Relaxed structures: Hg4S2SeTe

The S and Te atoms of Hg4S2SeTe were arranged in different patterns on the sites that they share. All patterns used one cell of 16 atoms with 6 of these sites, and the atoms and the lattice relaxed.

Hg4S2SeTe (P1), Cm order with 46% unlike pairs, relaxed in PBEsol (VASP):
16
Lattice="7.1863 2.1527 0.0086 -0.0049 8.6274 0.0038 -1.3004 4.3176 7.3668" pbc="T T T"
S 2.594 4.312 0.422
S 2.592 8.625 0.424
Hg 3.079 2.156 1.796
Hg 3.077 6.47 1.798
Te 5.83 6.468 2.312
Te 5.827 10.782 2.314
Hg -0.487 6.473 3.806
Hg -0.489 10.787 3.808
S 2.01 6.471 4.182
S 2.008 10.784 4.183
Hg 2.583 4.315 5.52
Hg 2.581 8.629 5.522
Se 5.209 8.627 5.994
Se 5.206 12.94 5.996
Hg -1.203 4.318 7.315
Hg -1.205 8.632 7.316

Hg4S2SeTe (P1), Cm order with 46% unlike pairs, relaxed in PBE (SIESTA):
16
Lattice="7.3787 2.2092 0.0066 -0.003 8.8467 0.0037 -1.3363 4.427 7.5594" pbc="T T T"
S 2.672 4.422 0.438
S 2.671 8.845 0.44
Hg 3.163 2.211 1.849
Hg 3.161 6.634 1.851
Te 5.997 6.634 2.361
Te 5.995 11.057 2.363
Hg -0.503 6.636 3.919
Hg -0.504 11.06 3.92
S 2.06 6.636 4.289
S 2.059 11.059 4.291
Hg 2.627 4.425 5.661
Hg 2.626 8.848 5.663
Se 5.335 8.849 6.15
Se 5.334 13.272 6.152
Hg -1.211 4.428 7.491
Hg -1.213 8.852 7.493

Hg4S2SeTe (P1), P1 order with 58% unlike pairs, relaxed in PBE (SIESTA):
16
Lattice="7.3613 2.2221 0.0006 0.0059 8.8687 0.0038 -1.3344 4.4367 7.5563" pbc="T T T"
Hg 0.115 8.882 0.076
S 2.722 4.416 0.477
S 2.677 8.894 0.494
Hg 3.443 2.209 1.769
Hg 3.169 6.664 1.847
Te 5.982 6.683 2.344
S 6.033 11.046 2.301
Hg -0.565 6.792 3.8
Hg 6.514 13.135 3.774
Te 1.994 11.081 4.242
S 2.009 6.695 4.258
Hg 2.589 4.581 5.733
Hg 2.699 8.766 5.754
Se 5.408 8.844 6.147
Se 5.316 13.334 6.206
Hg -1.17 8.848 7.489

Hg4S2SeTe (P1), Cm order with 54% unlike pairs, relaxed in PBEsol (VASP):
16
Lattice="7.1672 2.1561 -0.0036 -0.0024 8.6323 0.0021 -1.3076 4.3183 7.3696" pbc="T T T"
Hg 0.107 4.316 0.055
Hg 0.106 8.633 0.056
S 2.624 4.315 0.52
S 2.623 8.631 0.521
Hg 3.343 2.158 1.736
Hg 3.342 6.475 1.737
S 5.842 6.472 2.218
S 5.841 10.788 2.219
Hg 6.325 4.315 3.559
Hg 6.324 8.631 3.56
Te 1.901 6.475 4.118
Te 1.9 10.791 4.119
Hg 2.61 8.634 5.714
Hg 2.608 12.95 5.715
Se 5.245 8.632 6.02
Se 5.244 12.948 6.021

Hg4S2SeTe (P1), Cm order with 54% unlike pairs, relaxed in PBE (SIESTA):
16
Lattice="7.3534 2.2109 -0.003 -0.0013 8.8477 0.0023 -1.3402 4.4259 7.5749" pbc="T T T"
Hg 0.105 4.424 0.062
Hg 0.105 8.847 0.063
S 2.689 4.423 0.541
S 2.689 8.846 0.543
Hg 3.448 2.21 1.769
Hg 3.448 6.634 1.771
S 5.999 6.635 2.281
S 5.998 11.058 2.282
Hg 6.488 4.423 3.656
Hg 6.487 8.847 3.657
Te 1.958 6.639 4.225
Te 1.957 11.062 4.226
Hg 2.663 8.851 5.89
Hg 2.663 13.275 5.891
Se 5.381 8.848 6.186
Se 5.38 13.272 6.187

Hg4S2SeTe (P1), P1 order with 50% unlike pairs, relaxed in PBEsol (VASP):
16
Lattice="7.1745 2.165 0.0013 0.006 8.6402 -0.0113 -1.2959 4.3096 7.354" pbc="T T T"
Hg 0.016 4.295 0.055
S 2.7 8.593 0.45
S 2.571 4.353 0.457
Hg 3.132 2.169 1.666
Hg 3.272 6.461 1.845
Te 5.859 10.77 2.245
S 5.823 6.533 2.263
Hg 6.34 4.471 3.643
Hg -0.549 6.372 3.71
S 1.994 6.444 4.122
Te 1.911 10.811 4.145
Hg 2.657 4.436 5.578
Hg 2.567 8.506 5.567
Se 5.236 8.606 5.989
Se 5.25 12.973 6.032
Hg -1.055 12.969 7.308

Hg4S2SeTe (P1), P1 order with 50% unlike pairs, relaxed in PBE (SIESTA):
16
Lattice="7.3612 2.2249 0.0029 0.0091 8.8694 -0.0096 -1.3269 4.4251 7.5493" pbc="T T T"
Hg 0.031 4.4 0.073
S 2.642 4.468 0.481
S 2.771 8.82 0.463
Hg 3.225 2.217 1.695
Hg 3.368 6.636 1.898
S 5.976 6.71 2.327
Te 6.029 11.066 2.305
Hg 6.511 4.606 3.747
Hg -0.569 6.532 3.811
S 2.044 6.618 4.229
Te 1.977 11.106 4.256
Hg 2.718 4.577 5.735
Hg 2.607 8.722 5.722
Se 5.364 8.845 6.149
Se 5.389 13.309 6.197
Hg -1.071 13.312 7.477
